Relaxed structures: ZrAu2

Films of ZrAu2 with (100) faces were cut to different thicknesses. Each has the bulk's composition, and bare surfaces. The in-plane lattice was held at the bulk's, and all atoms relaxed.

ZrAu2 (I4/mmm), relaxed in r2SCAN (our DFT code):
{"group": "I4/mmm", "cell": {"a": 3.576, "c": 8.794}, "sites": [["Au", "4e", 0, 0, 0.3317], ["Zr", "2a", 0, 0, 0]]}

ZrAu2 (I4/mmm), relaxed in r2SCAN+SOC (our DFT code):
{"group": "I4/mmm", "cell": {"a": 3.574, "c": 8.751}, "sites": [["Au", "4e", 0, 0, 0.3318], ["Zr", "2a", 0, 0, 0]]}

ZrAu2 (I4/mmm), relaxed in LDA (SIESTA):
{"group": "I4/mmm", "cell": {"a": 3.497, "c": 8.735}, "sites": [["Au", "4e", 0, 0, 0.3317], ["Zr", "2a", 0, 0, 0]]}

The (100) surface of ZrAu2 (I4/mmm), 3.5 Å film, relaxed in r2SCAN (our DFT code):
6
Lattice="8.7942 0 0 0 3.5757 0 0 0 14.7708" pbc="T T F"
Au 1.638 1.788 6.269
Au 7.156 1.788 6.269
Zr 4.397 1.788 7.236
Zr 0 0 7.535
Au 2.759 0 8.502
Au 6.035 0 8.502

The (100) surface of ZrAu2 (I4/mmm), 3.5 Å film, relaxed in PBEsol (our DFT code):
6
Lattice="8.7334 0 0 0 3.5416 0 0 0 14.7708" pbc="T T F"
Au 1.534 1.771 6.42
Au 7.2 1.771 6.42
Zr 4.367 1.771 6.996
Zr 0 0 7.775
Au 2.833 0 8.351
Au 5.9 0 8.351

The (100) surface of ZrAu2 (I4/mmm), 3.5 Å film, relaxed in r2SCAN+SOC (our DFT code):
6
Lattice="8.7504 0 0 0 3.574 0 0 0 14.7708" pbc="T T F"
Au 1.609 1.787 6.291
Au 7.141 1.787 6.291
Zr 4.375 1.787 7.206
Zr 0 0 7.565
Au 2.766 0 8.48
Au 5.985 0 8.48

The (100) surface of ZrAu2 (I4/mmm), 3.5 Å film, relaxed in LDA (SIESTA):
6
Lattice="8.7346 0 0 0 3.4972 0 0 0 14.7708" pbc="T T F"
Au 1.543 1.749 6.389
Au 7.192 1.749 6.389
Zr 4.367 1.749 7.018
Zr 0 0 7.753
Au 2.825 0 8.381
Au 5.91 0 8.381

The (100) surface of ZrAu2 (I4/mmm), 5.3 Å film, relaxed in r2SCAN (our DFT code):
9
Lattice="8.7942 0 0 0 3.5757 0 0 0 16.5417" pbc="T T F"
Au 1.386 1.788 6.525
Au 7.408 1.788 6.525
Zr 4.397 1.788 6.828
Zr 0 0 8.271
Au 2.813 0 8.271
Au 5.981 0 8.271
Zr 4.397 1.788 9.714
Au 1.386 1.788 10.016
Au 7.408 1.788 10.016

The (100) surface of ZrAu2 (I4/mmm), 5.3 Å film, relaxed in PBEsol (our DFT code):
9
Lattice="8.7334 0 0 0 3.5416 0 0 0 16.5417" pbc="T T F"
Au 1.383 1.771 6.549
Au 7.35 1.771 6.549
Zr 4.367 1.771 6.799
Zr 0 0 8.271
Au 2.809 0 8.271
Au 5.924 0 8.271
Zr 4.367 1.771 9.743
Au 1.383 1.771 9.993
Au 7.35 1.771 9.993

The (100) surface of ZrAu2 (I4/mmm), 5.3 Å film, relaxed in r2SCAN+SOC (our DFT code):
9
Lattice="8.7504 0 0 0 3.574 0 0 0 16.5417" pbc="T T F"
Au 1.38 1.787 6.536
Au 7.37 1.787 6.536
Zr 4.375 1.787 6.828
Zr 0 0 8.271
Au 2.801 0 8.271
Au 5.949 0 8.271
Zr 4.375 1.787 9.714
Au 1.38 1.787 10.005
Au 7.37 1.787 10.005

The (100) surface of ZrAu2 (I4/mmm), 5.3 Å film, relaxed in LDA (SIESTA):
9
Lattice="8.7346 0 0 0 3.4972 0 0 0 16.5417" pbc="T T F"
Au 1.382 1.749 6.563
Au 7.353 1.749 6.563
Zr 4.367 1.749 6.804
Zr 0 0 8.271
Au 2.804 0 8.271
Au 5.931 0 8.271
Zr 4.367 1.749 9.737
Au 1.382 1.749 9.979
Au 7.353 1.749 9.979

The (100) surface of ZrAu2 (I4/mmm), 7.1 Å film, relaxed in r2SCAN (our DFT code):
12
Lattice="8.7942 0 0 0 3.5757 0 0 0 18.3125" pbc="T T F"
Au 1.44 1.788 6.543
Au 7.354 1.788 6.543
Zr 4.397 1.788 6.599
Zr 0 0 8.134
Au 2.932 0 8.241
Au 5.863 0 8.241
Au 1.465 1.788 10.071
Au 7.329 1.788 10.071
Zr 4.397 1.788 10.179
Zr 0 0 11.714
Au 2.957 0 11.77
Au 5.837 0 11.77

The (100) surface of ZrAu2 (I4/mmm), 7.1 Å film, relaxed in PBEsol (our DFT code):
12
Lattice="8.7334 0 0 0 3.5416 0 0 0 18.3125" pbc="T T F"
Au 1.432 1.771 6.575
Zr 4.367 1.771 6.614
Au 7.301 1.771 6.575
Zr 0 0 8.159
Au 2.91 0 8.25
Au 5.824 0 8.25
Au 1.457 1.771 10.063
Au 7.276 1.771 10.063
Zr 4.367 1.771 10.154
Zr 0 0 11.699
Au 2.935 0 11.737
Au 5.799 0 11.737

The (100) surface of ZrAu2 (I4/mmm), 7.1 Å film, relaxed in r2SCAN+SOC (our DFT code):
12
Lattice="8.7504 0 0 0 3.574 0 0 0 18.3125" pbc="T T F"
Au 1.433 1.787 6.556
Zr 4.375 1.787 6.6
Au 7.318 1.787 6.556
Zr 0 0 8.137
Au 2.917 0 8.236
Au 5.833 0 8.236
Au 1.458 1.787 10.077
Au 7.293 1.787 10.077
Zr 4.375 1.787 10.175
Zr 0 0 11.713
Au 2.943 0 11.757
Au 5.808 0 11.757

The (100) surface of ZrAu2 (I4/mmm), 7.1 Å film, relaxed in LDA (SIESTA):
12
Lattice="8.7346 0 0 0 3.4972 0 0 0 18.3125" pbc="T T F"
Au 1.434 1.749 6.599
Zr 4.367 1.749 6.63
Au 7.3 1.749 6.599
Zr 0 0 8.169
Au 2.914 0 8.286
Au 5.82 0 8.286
Au 1.453 1.749 10.026
Au 7.281 1.749 10.026
Zr 4.367 1.749 10.143
Zr 0 0 11.682
Au 2.933 0 11.713
Au 5.802 0 11.713

The (100) surface of ZrAu2 (I4/mmm), 8.9 Å film, relaxed in r2SCAN (our DFT code):
15
Lattice="8.7942 0 0 0 3.5757 0 0 0 20.0833" pbc="T T F"
Au 1.421 1.788 6.508
Au 7.373 1.788 6.508
Zr 4.397 1.788 6.8
Zr 0 0 8.149
Au 2.862 0 8.241
Au 5.932 0 8.241
Au 1.429 1.788 10.042
Zr 4.397 1.788 10.042
Au 7.365 1.788 10.042
Au 2.862 0 11.842
Au 5.932 0 11.842
Zr 0 0 11.935
Zr 4.397 1.788 13.283
Au 1.421 1.788 13.575
Au 7.373 1.788 13.575

The (100) surface of ZrAu2 (I4/mmm), 8.9 Å film, relaxed in PBEsol (our DFT code):
15
Lattice="8.7334 0 0 0 3.5416 0 0 0 20.0833" pbc="T T F"
Au 1.42 1.771 6.574
Au 7.314 1.771 6.574
Zr 4.367 1.771 6.702
Zr 0 0 8.195
Au 2.877 0 8.248
Au 5.857 0 8.248
Au 1.444 1.771 10.042
Zr 4.367 1.771 10.042
Au 7.289 1.771 10.042
Au 2.877 0 11.836
Au 5.857 0 11.836
Zr 0 0 11.889
Zr 4.367 1.771 13.381
Au 1.42 1.771 13.509
Au 7.314 1.771 13.509

The (100) surface of ZrAu2 (I4/mmm), 8.9 Å film, relaxed in r2SCAN+SOC (our DFT code):
15
Lattice="8.7504 0 0 0 3.574 0 0 0 20.0833" pbc="T T F"
Au 1.413 1.787 6.53
Au 7.337 1.787 6.53
Zr 4.375 1.787 6.759
Zr 0 0 8.16
Au 2.862 0 8.229
Au 5.888 0 8.229
Au 1.434 1.787 10.042
Zr 4.375 1.787 10.042
Au 7.316 1.787 10.042
Zr 0 0 11.923
Au 2.862 0 11.855
Au 5.888 0 11.855
Zr 4.375 1.787 13.325
Au 1.413 1.787 13.553
Au 7.337 1.787 13.553

The (100) surface of ZrAu2 (I4/mmm), 8.9 Å film, relaxed in LDA (SIESTA):
15
Lattice="8.7346 0 0 0 3.4972 0 0 0 20.0833" pbc="T T F"
Au 1.426 1.749 6.61
Au 7.309 1.749 6.61
Zr 4.367 1.749 6.71
Zr 0 0 8.208
Au 2.88 0 8.303
Au 5.855 0 8.303
Au 1.432 1.749 10.042
Zr 4.367 1.749 10.042
Au 7.303 1.749 10.042
Au 2.88 0 11.78
Au 5.855 0 11.78
Zr 0 0 11.875
Zr 4.367 1.749 13.373
Au 1.426 1.749 13.473
Au 7.309 1.749 13.473
